Relaxed structures: Mg3Li2Au

Biaxial strain was applied to Mg3Li2Au in the (10-10) plane. Positive strain is tensile. Indices refer to the conventional cell of the ordered crystal (P-3m1). On the cubic axes of the simpler crystal in which Li and Au aren't told apart, (10-10) is of the type {211}. The atoms and the rest of the lattice relaxed, so that the only stress is the imposed one.

Mg3Li2Au (P-3m1), -1.5% biaxial strain in the (10-10) plane, relaxed in PBEsol (GPAW):
{"group": "C2/m", "cell": {"a": 8.113, "b": 4.576, "c": 5.648, "beta": 90.76}, "sites": [["Au", "2c", 0, 0, 0.5], ["Li", "4i", 0.1653, 0.5, 0.8137], ["Mg", "2a", 0, 0, 0], ["Mg", "4i", 0.1668, 0.5, 0.3348]]}

Mg3Li2Au (P-3m1), -0.75% biaxial strain in the (10-10) plane, relaxed in PBEsol (GPAW):
{"group": "C2/m", "cell": {"a": 8.078, "b": 4.61, "c": 5.691, "beta": 90.36}, "sites": [["Au", "2c", 0, 0, 0.5], ["Li", "4i", 0.166, 0.5, 0.8142], ["Mg", "2a", 0, 0, 0], ["Mg", "4i", 0.1667, 0.5, 0.336]]}

Mg3Li2Au (P-3m1), +0.75% biaxial strain in the (10-10) plane, relaxed in PBEsol (GPAW):
{"group": "C2/m", "cell": {"a": 8.018, "b": 4.68, "c": 5.777, "beta": 90.34}, "sites": [["Au", "2a", 0, 0, 0], ["Li", "4i", 0.1672, 0.5, 0.6848], ["Mg", "2c", 0, 0, 0.5], ["Mg", "4i", 0.1667, 0.5, 0.1614]]}

Mg3Li2Au (P-3m1), +1.5% biaxial strain in the (10-10) plane, relaxed in PBEsol (GPAW):
{"group": "C2/m", "cell": {"a": 7.989, "b": 4.715, "c": 5.82, "beta": 90.7}, "sites": [["Au", "2a", 0, 0, 0], ["Li", "4i", 0.1678, 0.5, 0.6843], ["Mg", "2c", 0, 0, 0.5], ["Mg", "4i", 0.1668, 0.5, 0.1602]]}

Mg3Li2Au (P-3m1), +1.5% biaxial strain in the (10-10) plane, other dimensions held, relaxed in PBEsol (GPAW):
{"group": "C2/m", "cell": {"a": 8.046, "b": 4.715, "c": 5.82, "beta": 90.0}, "sites": [["Au", "2a", 0, 0, 0], ["Li", "4i", 0.1672, 0.5, 0.6837], ["Mg", "2c", 0, 0, 0.5], ["Mg", "4i", 0.1668, 0.5, 0.1597]]}
